Relaxed structures: Sr2Cu3O5

The amount of C in Sr2Cu3O5 was varied, by putting it in place of one O atom (site 1 of 3) in cells of 40, 20 and 10 atoms. In each cell the atoms and the lattice relaxed.

C substituting for O (site 1 of 3) in Sr2Cu3O5 (Cmmm), 5% C, relaxed in r2SCAN:
{"group": "C2/m", "cell": {"a": 8.03, "b": 19.62, "c": 7.731, "beta": 118.78}, "sites": [["C", "2d", 0, 0.5, 0.5], ["Cu", "2a", 0, 0, 0], ["Cu", "2c", 0, 0, 0.5], ["Cu", "4g", 0, 0.2005, 0], ["Cu", "4h", 0, 0.1995, 0.5], ["Cu", "4i", 0, 0.5, 0.2611], ["Cu", "8j", 0.0012, 0.3014, 0.7503], ["O", "2b", 0, 0.5, 0], ["O", "4g", 0, 0.1037, 0], ["O", "4g", 0, 0.2981, 0], ["O", "4h", 0, 0.1032, 0.5], ["O", "4h", 0, 0.2959, 0.5], ["O", "4i", 0.0096, 0, 0.7552], ["O", "8j", 0, 0.3975, 0.2569], ["O", "8j", 0.0042, 0.2042, 0.7525], ["Sr", "8j", 0.2376, 0.1057, 0.3686], ["Sr", "8j", 0.247, 0.4003, 0.1234]]}

C substituting for O (site 1 of 3) in Sr2Cu3O5 (Cmmm), 5% C, relaxed in PBEsol:
{"group": "C2/m", "cell": {"a": 7.965, "b": 19.568, "c": 7.69, "beta": 118.86}, "sites": [["C", "2a", 0, 0, 0], ["Cu", "2b", 0, 0.5, 0], ["Cu", "2d", 0, 0.5, 0.5], ["Cu", "4g", 0, 0.3009, 0], ["Cu", "4h", 0, 0.2999, 0.5], ["Cu", "4i", 0.0001, 0, 0.761], ["Cu", "8j", 0.001, 0.1988, 0.2503], ["O", "2c", 0, 0, 0.5], ["O", "4g", 0, 0.2043, 0], ["O", "4g", 0, 0.3973, 0], ["O", "4h", 0, 0.2022, 0.5], ["O", "4h", 0, 0.3968, 0.5], ["O", "4i", 0.0074, 0.5, 0.2541], ["O", "8j", 0, 0.1029, 0.244], ["O", "8j", 0.0038, 0.2962, 0.2522], ["Sr", "8j", 0.2384, 0.3943, 0.869], ["Sr", "8j", 0.2475, 0.0998, 0.6236]]}

C substituting for O (site 1 of 3) in Sr2Cu3O5 (Cmmm), 5% C, relaxed in HSE06 (doubtful: this method may have relaxed the cell to another structure than the given one):
{"group": "C2/m", "cell": {"a": 8.028, "b": 19.934, "c": 7.702, "beta": 118.67}, "sites": [["C", "2d", 0, 0.5, 0.5], ["Cu", "2a", 0, 0, 0], ["Cu", "2c", 0, 0, 0.5], ["Cu", "4g", 0, 0.2076, 0], ["Cu", "4h", 0, 0.2056, 0.5], ["Cu", "4i", 0.0002, 0.5, 0.2589], ["Cu", "8j", 0.0002, 0.3058, 0.2516], ["O", "2b", 0, 0.5, 0], ["O", "4g", 0, 0.1151, 0], ["O", "4g", 0, 0.3031, 0], ["O", "4h", 0, 0.1134, 0.5], ["O", "4h", 0, 0.2997, 0.5], ["O", "4i", 0.0133, 0, 0.7577], ["O", "8j", 0, 0.2104, 0.7504], ["O", "8j", 0.0001, 0.401, 0.2621], ["Sr", "8j", 0.2312, 0.105, 0.3651], ["Sr", "8j", 0.249, 0.4018, 0.1242]]}

C substituting for O (site 1 of 3) in Sr2Cu3O5 (Cmmm), 10% C, relaxed in r2SCAN:
{"group": "C2/m", "cell": {"a": 7.524, "b": 7.014, "c": 10.565, "beta": 100.22}, "sites": [["C", "2a", 0, 0, 0], ["Cu", "4i", 0.1483, 0, 0.5973], ["Cu", "4i", 0.1497, 0.5, 0.5958], ["Cu", "4i", 0.2428, 0, 0.0006], ["O", "2b", 0, 0.5, 0], ["O", "4i", 0.1029, 0.5, 0.4109], ["O", "4i", 0.1035, 0, 0.4142], ["O", "4i", 0.1884, 0, 0.776], ["O", "4i", 0.1989, 0.5, 0.7751], ["Sr", "8j", 0.0534, 0.2571, 0.2127]]}

C substituting for O (site 1 of 3) in Sr2Cu3O5 (Cmmm), 10% C, relaxed in PBEsol:
{"group": "C2/m", "cell": {"a": 7.526, "b": 6.984, "c": 10.368, "beta": 100.41}, "sites": [["C", "2a", 0, 0, 0], ["Cu", "4i", 0.1487, 0, 0.5993], ["Cu", "4i", 0.1502, 0.5, 0.5976], ["Cu", "4i", 0.2428, 0, 0.0007], ["O", "2b", 0, 0.5, 0], ["O", "4i", 0.1023, 0.5, 0.4087], ["O", "4i", 0.1032, 0, 0.4125], ["O", "4i", 0.189, 0, 0.7822], ["O", "4i", 0.2012, 0.5, 0.7812], ["Sr", "8j", 0.0532, 0.2575, 0.2118]]}

C substituting for O (site 1 of 3) in Sr2Cu3O5 (Cmmm), 10% C, relaxed in HSE06:
{"group": "C2/m", "cell": {"a": 7.503, "b": 7.032, "c": 10.746, "beta": 99.95}, "sites": [["C", "2a", 0, 0, 0], ["Cu", "4i", 0.1474, 0, 0.5955], ["Cu", "4i", 0.149, 0.5, 0.5933], ["Cu", "4i", 0.2438, 0, 0.0006], ["O", "2b", 0, 0.5, 0], ["O", "4i", 0.1035, 0.5, 0.4126], ["O", "4i", 0.1046, 0, 0.4172], ["O", "4i", 0.1854, 0, 0.7695], ["O", "4i", 0.1972, 0.5, 0.7675], ["Sr", "8j", 0.0533, 0.2584, 0.2104]]}

C substituting for O (site 1 of 3) in Sr2Cu3O5 (Cmmm), 20% C, relaxed in r2SCAN:
10
Lattice="0 0 -3.4245 -3.708 0 0 -1.854 11.2899 0" pbc="T T T"
Cu -1.854 0 -1.712
C 0 0 -1.712
O -1.854 2.786 -1.712
Cu -1.854 4.622 -1.712
O -3.708 4.767 -1.712
O -1.854 6.523 -1.712
Cu -3.708 6.668 -1.712
O -3.708 8.504 -1.712
Sr -3.708 2.509 0
Sr -1.854 8.781 0

C substituting for O (site 1 of 3) in Sr2Cu3O5 (Cmmm), 20% C, relaxed in PBEsol:
10
Lattice="0 0 -3.409 -3.7059 0 0 -1.853 11.0591 0" pbc="T T T"
Cu -1.853 0 -1.704
C 0 0 -1.704
O -1.853 2.666 -1.704
Cu -1.853 4.505 -1.704
O -3.706 4.65 -1.704
O -1.853 6.409 -1.704
Cu -3.706 6.554 -1.704
O -3.706 8.393 -1.704
Sr -3.706 2.446 0
Sr -1.853 8.613 0

C substituting for O (site 1 of 3) in Sr2Cu3O5 (Cmmm), 20% C, relaxed in HSE06:
10
Lattice="0 0 -3.4225 -3.6967 0 0 -1.8483 11.5419 0" pbc="T T T"
Cu -1.848 0 -1.711
C 0 0 -1.711
O -1.848 2.917 -1.711
Cu -1.848 4.746 -1.711
O -3.697 4.907 -1.711
O -1.848 6.635 -1.711
Cu -3.697 6.796 -1.711
O -3.697 8.625 -1.711
Sr -3.697 2.557 0
Sr -1.848 8.985 0
